PdNiGeSi (P4mm)

PdNiGeSi was derived from PtNiGeSi (Pmm2; itself made from NiSi by substitution) by replacing Pt by Pd.

PBEsol: plane-wave DFT (VASP), gave the structure
SevenNet-0: machine-learned potential, relaxed for itself

Computing times, on virtual CPUs of a shared server
Method | k-points | One run
PBEsol (VASP) | 12×12×8 | not given
rSCAN (GPAW) | 12×12×8 | 4.3 min on 2 CPUs
SevenNet-0 | n/a | under 1 s on 1 CPU
One run is the wall time to compute the 4-atom cell from scratch, at fixed geometry with those k-points, plus any analysis of its bands, orbitals and charges, which differs between methods.

The density of states is a broadened average over interpolated bands, and can be 20% or more from the value at the Fermi level itself. The properties listed below are for a state with no moment on Ni. The Fermi velocity is from interpolated bands, which at times puts it 10 to 20% too low.

The crystal is tetragonal (P4mm). Its primitive cell in fractional coordinates:
a, b, c = 3.284, 3.284, 4.975 Å; α, β, γ = 90°, 90°, 90°
Si 0 0 0.1554
Ni 0 0 0.668
Ge 0.5 0.5 0.8352
Pd 0.5 0.5 0.3414

At 0 K, PBEsol finds no imaginary vibration at the zone centre.

Formation energy (eV/atom): PBEsol gives −0.408, SevenNet-0 gives −0.343
Volume per atom (Å³): PBEsol gives 13.41, SevenNet-0 gives 13.89
Bulk modulus (GPa): SevenNet-0 gives 149
Density of states at E_F (states/eV per atom): PBEsol gives 0.29
Highest phonon at Γ (cm⁻¹): PBEsol gives 294, SevenNet-0 gives 278
Mean Fermi velocity (10⁵ m/s): PBEsol gives 6.5

It has no band gap in PBEsol, and the states at the Fermi level are mainly Ni d and Pd d.